CrAu5 (C2/m)

The starting structure is a calculated one from the Alexandria database (agm003299023).

Method
We optimised the atoms and lattice with plane-wave PBEsol in VASP, keeping the symmetry. We then ran r2SCAN (VASP) and BEEF-vdW (VASP) on the result. For comparison we relaxed it with the machine-learned potential PET-OMat-S.

Computing times, on virtual CPUs of a shared Intel Xeon server
Method | k-points | One run
PBEsol (VASP) | 7×5×5 | not given
BEEF-vdW (VASP) | 7×5×5 | not given
r2SCAN (VASP) | 7×5×5 | not given
PET-OMat-S | n/a | under 1 s on 1 CPU
PBEsol+DMFT (w2dynamics) | 8×8×8 | 9.4 min on 8 CPUs
One run is the wall time to compute the 12-atom cell from scratch, at fixed geometry with those k-points, plus any analysis of its bands, orbitals and charges, which differs between methods. DMFT's k-points and times are for primitive cells, which can have fewer atoms, and one run covers its bands and all the iterations of its loop.

BEEF-vdW is a GGA with nonlocal correlation for dispersion forces, fitted with surface chemistry in mind. The density of states is a broadened average over interpolated bands, and can be 20% or more from the value at the Fermi level itself. Bulk CrAu5 was computed with one antiparallel order, which can lower its symmetry. At its relaxed geometry under PBEsol, the parallel order ends about 45 meV per magnetic atom higher, and no other order was tried.

Structure
{"space_group": "C2/m (No. 12)", "abc_angstrom": [4.984, 8.535, 4.962], "angles": [90, 109.44, 90], "sites": [["Cr", "2a", 0, 0, 0], ["Au", "2d", 0, 0.5, 0.5], ["Au", "4g", 0, 0.332, 0], ["Au", "4h", 0, 0.1631, 0.5]]}

Properties
Property | Method and value
Formation energy (eV/atom) | PBEsol gives 0.055, PET-OMat-S gives 0.017
Volume per atom (Å³) | PBEsol gives 16.59, PET-OMat-S gives 17.41
Bulk modulus (GPa) | PET-OMat-S gives 63
Density of states within 0.4 eV of E_F (states/eV per atom) | PBEsol gives 0.44, r2SCAN gives 0.34, BEEF-vdW gives 0.39

It has no band gap in PBEsol, and the states at the Fermi level are mainly Cr d and Au d. Dynamical mean-field theory (PBEsol+DMFT in w2dynamics; U = 4.5 eV and J = 0.7 eV on Cr d) describes the paramagnet at 600 K. Such results depend on U and J. The paramagnet is a metal whose carriers scatter off the localised d electrons of Cr, so no mass enhancement is given. It has unscreened d moments of up to 4.4 μB.

Stability
At 0 K, PET-OMat-S finds no imaginary vibration in a supercell of 24 atoms. In PBEsol it is unstable against its elements.